Monoclinic HfZrS3Se from first principles

The starting structure is that of HfS2 (P-3m1), with 1/2 of the Hf replaced by Zr and 1/4 of the S replaced by Se in one ordered arrangement.

Method
Structure relaxed by PBE+D3(BJ) in the program GPAW. Also run on that structure: the hybrid HSE06@PBE (GPAW). Relaxed separately: the machine-learned potential PET-OMat-S+D3(BJ).

Computing times, on virtual CPUs of a shared server
Method | k-points | One run
PBE+D3(BJ) (GPAW) | 7×5×7 | 3.7 min on 2 CPUs
LAK (VASP) | 7×5×7 | not given
HSE06@PBE (GPAW) | 4×3×4 | 3.1 min on 2 CPUs
PET-OMat-S+D3(BJ) | n/a | under 1 s on 1 CPU
One run is the wall time to compute the 6-atom cell from scratch, at fixed geometry with those k-points, plus any analysis of its bands, orbitals and charges, which differs between methods.

The HSE06@PBE k-mesh misses a band edge, which was reached by a step of 0.32 eV along the PBE+D3(BJ) bands. The formation energy's elemental references include the S8 molecule.

Structure
The crystal is monoclinic (Cm). Its primitive cell in extended XYZ format, in Å:
6
Lattice="0 3.6481 0 -2.9126 0 5.5938 3.7213 -1.824 5.4913" pbc="T T T"
S -0.001 0 9.456
S 0.77 1.824 1.594
S 1.432 1.824 6.696
Se -0.519 0 4.462
Zr 3.688 1.824 5.486
Hf 2.234 0 8.255

Stability
At 0 K, PET-OMat-S+D3(BJ) finds no imaginary vibration in a supercell of 48 atoms.

Properties
Property | Method and value
Band gap (eV) | PBE+D3(BJ) gives 0.59, HSE06@PBE gives 1.45
Formation energy (eV/atom) | PBE+D3(BJ) gives −1.606, PET-OMat-S+D3(BJ) gives −1.600
Volume per atom (Å³) | PBE+D3(BJ) gives 22.38, PET-OMat-S+D3(BJ) gives 22.45
Bulk modulus (GPa) | PET-OMat-S+D3(BJ) gives 36
Harmonic-mean hole mass (m_e) | PBE+D3(BJ) gives 0.55

In PBE+D3(BJ) the gap is nearly direct; the valence edge is mainly S p and Se p; the conduction edge is mainly Zr d and Hf d.